Relaxed structures: CaCuO2

Biaxial strain was applied to CaCuO2 in the (100) plane. Positive strain is tensile. The atoms and the rest of the lattice relaxed, so that the only stress is the imposed one.

CaCuO2 (P4/mmm), relaxed in PBE+D3(BJ) (Quantum ESPRESSO) (doubtful):
{"group": "P4/mmm", "cell": {"a": 3.849, "c": 3.14}, "sites": [["Ca", "1d", 0.5, 0.5, 0.5], ["Cu", "1a", 0, 0, 0], ["O", "2f", 0, 0.5, 0]]}

CaCuO2 (P4/mmm), -1% biaxial strain in the (100) plane, relaxed in PBEsol (our DFT code):
{"group": "Pmmm", "cell": {"a": 3.117, "b": 3.779, "c": 3.841}, "sites": [["Ca", "1h", 0.5, 0.5, 0.5], ["Cu", "1a", 0, 0, 0], ["O", "1c", 0, 0, 0.5], ["O", "1e", 0, 0.5, 0]]}

CaCuO2 (P4/mmm), -1% biaxial strain in the (100) plane, relaxed in PBE+D3(BJ) (Quantum ESPRESSO) (doubtful):
{"group": "Pmmm", "cell": {"a": 3.108, "b": 3.81, "c": 3.872}, "sites": [["Ca", "1h", 0.5, 0.5, 0.5], ["Cu", "1a", 0, 0, 0], ["O", "1c", 0, 0, 0.5], ["O", "1e", 0, 0.5, 0]]}

CaCuO2 (P4/mmm), -1% biaxial strain in the (100) plane, relaxed in PBE (SIESTA):
{"group": "Pmmm", "cell": {"a": 3.166, "b": 3.856, "c": 3.918}, "sites": [["Ca", "1h", 0.5, 0.5, 0.5], ["Cu", "1a", 0, 0, 0], ["O", "1c", 0, 0, 0.5], ["O", "1e", 0, 0.5, 0]]}

CaCuO2 (P4/mmm), +1% biaxial strain in the (100) plane, relaxed in PBEsol (our DFT code):
{"group": "Pmmm", "cell": {"a": 3.18, "b": 3.795, "c": 3.856}, "sites": [["Ca", "1h", 0.5, 0.5, 0.5], ["Cu", "1a", 0, 0, 0], ["O", "1c", 0, 0, 0.5], ["O", "1e", 0, 0.5, 0]]}

CaCuO2 (P4/mmm), +1% biaxial strain in the (100) plane, relaxed in PBE+D3(BJ) (Quantum ESPRESSO) (doubtful):
{"group": "Pmmm", "cell": {"a": 3.171, "b": 3.827, "c": 3.887}, "sites": [["Ca", "1h", 0.5, 0.5, 0.5], ["Cu", "1a", 0, 0, 0], ["O", "1c", 0, 0, 0.5], ["O", "1e", 0, 0.5, 0]]}

CaCuO2 (P4/mmm), +1% biaxial strain in the (100) plane, relaxed in PBE (SIESTA):
{"group": "Pmmm", "cell": {"a": 3.23, "b": 3.873, "c": 3.934}, "sites": [["Ca", "1h", 0.5, 0.5, 0.5], ["Cu", "1a", 0, 0, 0], ["O", "1c", 0, 0, 0.5], ["O", "1e", 0, 0.5, 0]]}

CaCuO2 (P4/mmm), +2% biaxial strain in the (100) plane, relaxed in PBEsol (our DFT code):
{"group": "Pmmm", "cell": {"a": 3.211, "b": 3.774, "c": 3.894}, "sites": [["Ca", "1h", 0.5, 0.5, 0.5], ["Cu", "1a", 0, 0, 0], ["O", "1c", 0, 0, 0.5], ["O", "1e", 0, 0.5, 0]]}

CaCuO2 (P4/mmm), +2% biaxial strain in the (100) plane, relaxed in PBE+D3(BJ) (Quantum ESPRESSO) (doubtful):
{"group": "Pmmm", "cell": {"a": 3.202, "b": 3.804, "c": 3.926}, "sites": [["Ca", "1h", 0.5, 0.5, 0.5], ["Cu", "1a", 0, 0, 0], ["O", "1c", 0, 0, 0.5], ["O", "1e", 0, 0.5, 0]]}

CaCuO2 (P4/mmm), +2% biaxial strain in the (100) plane, relaxed in PBE (SIESTA):
{"group": "Pmmm", "cell": {"a": 3.262, "b": 3.852, "c": 3.973}, "sites": [["Ca", "1h", 0.5, 0.5, 0.5], ["Cu", "1a", 0, 0, 0], ["O", "1c", 0, 0, 0.5], ["O", "1e", 0, 0.5, 0]]}

CaCuO2 (P4/mmm), +2% biaxial strain in the (100) plane, other dimensions held, relaxed in PBEsol (our DFT code):
{"group": "Pmmm", "cell": {"a": 3.211, "b": 3.817, "c": 3.894}, "sites": [["Ca", "1h", 0.5, 0.5, 0.5], ["Cu", "1a", 0, 0, 0], ["O", "1c", 0, 0, 0.5], ["O", "1e", 0, 0.5, 0]]}

CaCuO2 (P4/mmm), +2% biaxial strain in the (100) plane, other dimensions held, relaxed in PBE+D3(BJ) (Quantum ESPRESSO) (doubtful):
{"group": "Pmmm", "cell": {"a": 3.202, "b": 3.849, "c": 3.926}, "sites": [["Ca", "1h", 0.5, 0.5, 0.5], ["Cu", "1a", 0, 0, 0], ["O", "1c", 0, 0, 0.5], ["O", "1e", 0, 0.5, 0]]}

CaCuO2 (P4/mmm), +2% biaxial strain in the (100) plane, other dimensions held, relaxed in PBE (SIESTA):
{"group": "Pmmm", "cell": {"a": 3.262, "b": 3.895, "c": 3.973}, "sites": [["Ca", "1h", 0.5, 0.5, 0.5], ["Cu", "1a", 0, 0, 0], ["O", "1c", 0, 0, 0.5], ["O", "1e", 0, 0.5, 0]]}
